Cs5CuSbAs (R3m)

Cs5CuSbAs was derived from Cs5CuSb2 (R-3m) by replacing 50% of the Sb by As in an ordered pattern.

Method
Our DFT code relaxed the cell in r2SCAN, with our DFT code's soft PAW datasets, plane waves to 500 eV, Gaussian smearing of 0.02 eV. A copy was also relaxed with the hybrid HSE06 (VASP), PBEsol (our DFT code) and the machine-learned potential PET-OMat-S.

Computing times, on virtual CPUs of a shared AMD EPYC server
Method | k-points | One run
r2SCAN (our DFT code) | 5×5×5 | 97 s on 1 CPU
PBEsol (our DFT code) | 5×5×5 | 50 s on 1 CPU
r2SCAN+D3(BJ)-ATM (our DFT code) | 5×5×5 | 60 s on 1 CPU
DD-RSH-CAM (our DFT code) | 3×3×3 | 83 s on 2 CPUs
HSE06 (VASP) | 3×3×3 | not given
PET-OMat-S | n/a | under 1 s on 1 CPU
One run is the wall time to compute the 8-atom cell from scratch, at fixed geometry with those k-points, plus any analysis of its bands, orbitals and charges, which differs between methods. One run of DD-RSH-CAM (our DFT code) leaves out the run for its permittivity. Semilocal runs correct the energies, forces and stresses of HSE06 (VASP) for a coarse k-mesh, and a single run's time leaves them out.

Spin-orbit coupling is left out of the properties listed below, though the crystal holds Sb. The HSE06 k-mesh is coarse, which can put its gap about 0.05 eV off.

Structure
data_Cs5CuSbAs
_symmetry_space_group_name_H-M 'R3m'
_symmetry_Int_Tables_number 160
_cell_length_a 6.359
_cell_length_b 6.359
_cell_length_c 28.738
_cell_angle_alpha 90
_cell_angle_beta 90
_cell_angle_gamma 120
loop_
_atom_site_label
_atom_site_fract_x
_atom_site_fract_y
_atom_site_fract_z
Cu1 0 0 0.4937
As1 0 0 0.4141
Sb1 0 0 0.5817
Cs1 0 0 0.0014
Cs2 0 0 0.1423
Cs3 0 0 0.8593
Cs4 0 0 0.2879
Cs5 0 0 0.7196

Properties
Property | r2SCAN | HSE06 | PBEsol | PET-OMat-S
Band gap (eV) | 1.22 | 1.39 | 0.88 | n/a
Formation energy (eV/atom) | −0.467 | −0.378 | −0.338 | −0.319
Volume per atom (Å³) | 41.93 | 42.55 | 39.70 | 43.32
Mean static permittivity | 15.2 | n/a | n/a | n/a
Bulk modulus (GPa) | n/a | n/a | 16 | n/a
Harmonic-mean electron mass (m_e) | 0.472 | 0.212 | 0.208 | n/a
Harmonic-mean hole mass (m_e) | 0.93 | 0.89 | 0.75 | n/a

In r2SCAN the gap is indirect. The hybrid DD-RSH-CAM in our DFT code disagrees on the band gap, giving 1.76 eV.

Stability
At 0 K, r2SCAN finds no imaginary vibration at the zone centre, though PET-OMat-S finds it unstable against strain.